Trigonal Hg8N4ICl3 from first principles

This crystal was derived from Hg2NBr (P63/mmc) by replacing Br by Cl, then replacing 25% of the Cl by I in an ordered pattern.

Method
Structure relaxed by HSE06 in our DFT code. Also run on that structure: the hybrid DD-RSH-CAM (VASP). Relaxed separately: r2SCAN (our DFT code) and the machine-learned potential PET-OMat-S.

Computing times, on virtual CPUs of a shared AMD EPYC server
Method | k-points | One run
HSE06 (our DFT code) | 4×4×2 | 73 s on 4 CPUs
r2SCAN (our DFT code) | 4×4×2 | 58 s on 1 CPU
DD-RSH-CAM (VASP) | 2×2×1 | not given
PET-OMat-S | n/a | under 1 s on 1 CPU
One run is the wall time to compute the 16-atom cell from scratch, at fixed geometry with those k-points, plus any analysis of its bands, orbitals and charges, which differs between methods. One run of DD-RSH-CAM (VASP) leaves out the run for its permittivity.

Spin-orbit coupling is left out of the properties listed below, though the crystal holds Hg and I. The formation energy's elemental references include the I2 molecule. DD-RSH-CAM is a range-separated dielectric-dependent hybrid on PBE, with full exact exchange at short range and a share 1/ε∞ at long range. Its range is here the published mean, and isn't fitted. By the cell's electronic permittivity in r2SCAN, 1/ε∞ is 21.3%.

Structure
Trigonal, P-3m1 (No. 164), with a = 6.707 Å, c = 11.127 Å
N 2d (1/3, 2/3, 0.0681), 2d (1/3, 2/3, 0.4340)
I 1a (0, 0, 0)
Cl 1b (0, 0, 1/2), 2d (2/3, 1/3, 0.2492)
Hg 2d (1/3, 2/3, 0.2508), 3e (0, 1/2, 0), 3f (0, 1/2, 1/2)

Properties
Property | Method and value
Band gap (eV) | HSE06 gives 1.95, r2SCAN gives 1.19, DD-RSH-CAM gives 2.65
Formation energy (eV/atom) | HSE06 gives 0.136, r2SCAN gives 0.083, PET-OMat-S gives 0.115
Volume per atom (Å³) | HSE06 gives 27.09, r2SCAN gives 27.09, PET-OMat-S gives 28.47
Bulk modulus (GPa) | PET-OMat-S gives 46
Harmonic-mean electron mass (m_e) | r2SCAN gives 0.298
Harmonic-mean hole mass (m_e) | r2SCAN gives 0.69
Shear modulus (GPa) | PET-OMat-S gives 13
Debye temperature from elasticity (K) | PET-OMat-S gives 151

In HSE06 the gap is indirect.

Stability
At 0 K, PBEsol in our DFT code finds it unstable, with imaginary vibration at the zone centre (down to 47i cm⁻¹). In HSE06 it is unstable against its elements.